Crystal record: CI5NS2 (P-1)

This crystal was built from CF5NS2 (P-1) by replacing F by I.

The geometry is from HSE06+D3 (VASP, 520 eV cutoff) under symmetry constraints. Values from r2SCAN+D3(BJ) (VASP) follow a separate relaxation.

Computing times, on virtual CPUs of a shared Intel Xeon server
Method | k-points | One run
HSE06+D3 (VASP) | 2×2×2 | not given
r2SCAN+D3(BJ) (VASP) | 3×2×2 | not given
GLLB-SC (GPAW) | 3×2×2 | 4.3 min on 4 CPUs
CAM-B3LYP (VASP) | 2×1×1 | not given
One run is the wall time to compute the 18-atom cell from scratch, at fixed geometry with those k-points, plus any analysis of its bands, orbitals and charges, which differs between methods. Semilocal runs correct the energies, forces and stresses of HSE06+D3 (VASP) for a coarse k-mesh, and a single run's time leaves them out.

An atom moved by 1.7 Å as the cell relaxed, so its bonds may not be those that it was built with. The cell's proportions changed by 60% as it relaxed. Spin-orbit coupling is left out of the properties listed below, though the crystal holds I. The formation energy's elemental references include diamond-cubic C, the I2 molecule and the S8 molecule. HSE06+D3 (VASP): In tests on layered crystals, this functional mostly had a layer's own lattice within 1%, but put the layers 2 to 3% too far apart. The HSE06+D3 k-mesh is coarse, which can put its gap about 0.05 eV off.

Triclinic, P-1 (No. 2), with a = 8.580 Å, b = 8.876 Å, c = 9.794 Å, α = 95.5°, β = 91.5°, γ = 101.1°
C 2i (0.155, 0.530, 0.178)
N 2i (0.211, 0.480, 0.080)
I 2i (0.031, 0.059, 0.379), 2i (0.070, 0.148, 0.032), 2i (0.636, 0.388, 0.114), 2i (0.297, 0.656, 0.493), 2i (0.503, 0.004, 0.759)
S 2i (0.069, 0.595, 0.312), 2i (0.488, 0.260, 0.291)

At 0 K, the machine-learned potential PET-MAD-S 1.6+D3(BJ) finds no imaginary vibration in a supercell of 36 atoms.

Property | Method and value
Band gap (eV) | HSE06+D3 gives 2.48, r2SCAN+D3(BJ) gives 1.49
Formation energy (eV/atom) | r2SCAN+D3(BJ) gives 0.010
Volume per atom (Å³) | HSE06+D3 gives 40.43, r2SCAN+D3(BJ) gives 36.95

In HSE06+D3 the valence edge is mainly I p; the conduction edge is mainly I p and S p. CAM-B3LYP typically makes a semiconductor's gap 2.5 eV too wide. The hybrid CAM-B3LYP in the program VASP disagrees on the band gap, giving 5.64 eV.